Tetragonal KBaOH from first principles

KBaOH was built from LiBaOH (P4/nmm) by replacing Li by K.

Structure relaxed by r2SCAN in our DFT code. Also run on that structure: the hybrid HSE06 (VASP). Relaxed separately: PBEsol (our DFT code) and the machine-learned potential SevenNet-l3i5.

Computing times, on virtual CPUs of a shared AMD EPYC server
Method | k-points | One run
r2SCAN (our DFT code) | 9×9×5 | 63 s on 1 CPU
r2SCAN (VASP) | 9×9×5 | not given
PBEsol (our DFT code) | 9×9×5 | 41 s on 1 CPU
revTPSS (VASP) | 9×9×5 | not given
rMGGAC (VASP) | 9×9×5 | not given
HSE06 (VASP) | 8×8×6 | not given
sX-LDA (VASP) | 5×5×3 | not given
SevenNet-l3i5 | n/a | under 1 s on 1 CPU
One run is the wall time to compute the 8-atom cell from scratch, at fixed geometry with those k-points, plus any analysis of its bands, orbitals and charges, which differs between methods. HSE06 (VASP) takes its exact exchange from every second k-point along each axis.

The cell's proportions changed by 23% as it relaxed. A machine-learned potential finds that this structure, once disturbed, distorts and gains at least 106 meV per atom.

The crystal is tetragonal (P4/nmm). Its primitive cell in POSCAR format:
KBaOH
1.0
4.2124 0 0
0 4.2124 0
0 0 9.9439
H K O Ba
2 2 2 2
Direct
0 0 0
0.5 0.5 0
0.5 0 0.119
0 0.5 0.881
0.5 0 0.393
0 0.5 0.607
0.5 0 0.6319
0 0.5 0.3681

K has 4 H at 2.42 and 1 O at 2.73 Å; Ba has 5 O at 2.38 to 2.99 Å.

Property | r2SCAN | HSE06 | PBEsol | SevenNet-l3i5
Band gap (eV) | 1.43 | 2.12 | 0.80 | n/a
Formation energy (eV/atom) | −1.267 | n/a | −1.164 | −1.121
Volume per atom (Å³) | 22.06 | n/a | 21.44 | 22.40
Harmonic-mean electron mass (m_e) | 0.596 | n/a | 0.560 | n/a
Highest TO phonon at Γ (cm⁻¹) | n/a | n/a | 941 | 733

In r2SCAN the gap is direct; the valence edge is mainly H s; the conduction edge is mainly Ba d.

At 0 K, PBEsol finds it unstable, with imaginary vibration at the zone centre (down to 96i cm⁻¹).